Trigonal In4AlNSb4 from first principles

In4AlNSb4 was modelled from In4GaPSb4 (R3m; itself made from InSb by substitution) by replacing Ga by Al, then replacing P by N.

Our DFT code relaxed the cell in r2SCAN, with our DFT code's soft PAW datasets, plane waves to 500 eV, Gaussian smearing of 0.1 eV. A copy was also relaxed with the hybrid HSE06 (our DFT code), PBEsol (our DFT code) and the machine-learned potential PET-OMat-S.

Computing times, on virtual CPUs of a shared AMD EPYC server
Method | k-points | One run
r2SCAN (our DFT code) | 8×8×8 | 3.6 min on 1 CPU
r2SCAN (VASP) | 8×8×8 | not given
PBEsol (our DFT code) | 8×8×8 | 2.3 min on 1 CPU
rMS-RPBEl (VASP) | 8×8×8 | not given
r2SCAN+SOC (our DFT code) | 8×8×8 | 1.8 min on 4 CPUs
HSE06 (our DFT code) | 8×8×8 | 85 s on 16 CPUs
PET-OMat-S | n/a | under 1 s on 1 CPU
One run is the wall time to compute the 10-atom cell from scratch, at fixed geometry with those k-points, plus any analysis of its bands, orbitals and charges, which differs between methods.

A machine-learned potential finds that this structure, once disturbed, distorts and gains at least 251 meV per atom. HSE06 tends to make a metal's bands too wide and its moments too large, so a GGA is often nearer to measurement. The density of states is a broadened average over interpolated bands, and can be 20% or more from the value at the Fermi level itself.

Method | Formation energy (eV/atom) | Volume per atom (Å³) | Density of states at E_F (states/eV per atom)
r2SCAN | 0.091 | 30.18 | 0.14
HSE06 | 0.142 | 30.01 | 0.11
PBEsol | 0.204 | 29.59 | 0.20
PET-OMat-S | 0.180 | 31.19 | n/a

It has no band gap in r2SCAN. It has none in HSE06 either.

At 0 K, PET-OMat-S finds it unstable, with imaginary vibration at the zone centre (down to 205i cm⁻¹). In r2SCAN it is unstable against its elements.

The crystal is trigonal (R3m). Its primitive cell in extended XYZ format, in Å:
10
Lattice="2.1937 3.7995 0 -2.1937 3.7995 0 0 -2.533 18.1018" pbc="T T T"
N 0 2.533 0.82
Al 0 0 0.445
In 0 2.533 14.803
In 0 0 10.877
In 0 5.066 6.94
In 0 2.533 2.959
Sb 0 5.066 15.889
Sb 0 2.533 11.986
Sb 0 0 8.067
Sb 0 5.066 4.149